Relaxed structures: SrMgNi4O8

In SrMgNi4O8, the spins of the Ni atoms were started parallel, alternating in sign from one plane of Ni to the next, or absent. Indices refer to the conventional cell of the ordered crystal (I-4m2). The atoms, the lattice and the sizes of the moments relaxed in each state.

SrMgNi4O8 (I-4m2), spins alternating (100) planes, relaxed in PBEsol (VASP):
{"group": "I-4m2", "cell": {"a": 5.494, "c": 11.365}, "sites": [["Mg", "2c", 0, 0.5, 0.25], ["Ni", "8i", 0, 0.2462, 0.659], ["O", "8i", 0, 0.223, 0.3607], ["O", "8i", 0, 0.277, 0.8381], ["Sr", "2a", 0, 0, 0]]}

SrMgNi4O8 (started in I-4m2), spins alternating (110) planes, relaxed in PBEsol (VASP):
{"group": "C2", "cell": {"a": 7.81, "b": 7.548, "c": 6.143, "beta": 113.22}, "sites": [["Mg", "2a", 0, 0.4902, 0], ["Ni", "4c", 0.0726, 0.1334, 0.8088], ["Ni", "4c", 0.1778, 0.8834, 0.1813], ["O", "4c", 0.0571, 0.8907, 0.8189], ["O", "4c", 0.0765, 0.3759, 0.7696], ["O", "4c", 0.1612, 0.1274, 0.1818], ["O", "4c", 0.2017, 0.6416, 0.2252], ["Sr", "2b", 0, 0.6548, 0.5]]}

SrMgNi4O8 (I-4m2), no spin, relaxed in PBEsol (VASP):
{"group": "I-4m2", "cell": {"a": 5.459, "c": 11.564}, "sites": [["Mg", "2b", 0, 0, 0.5], ["Ni", "8i", 0, 0.2533, 0.0895], ["O", "8i", 0, 0.2237, 0.9113], ["O", "8i", 0, 0.2771, 0.39], ["Sr", "2d", 0, 0.5, 0.75]]}
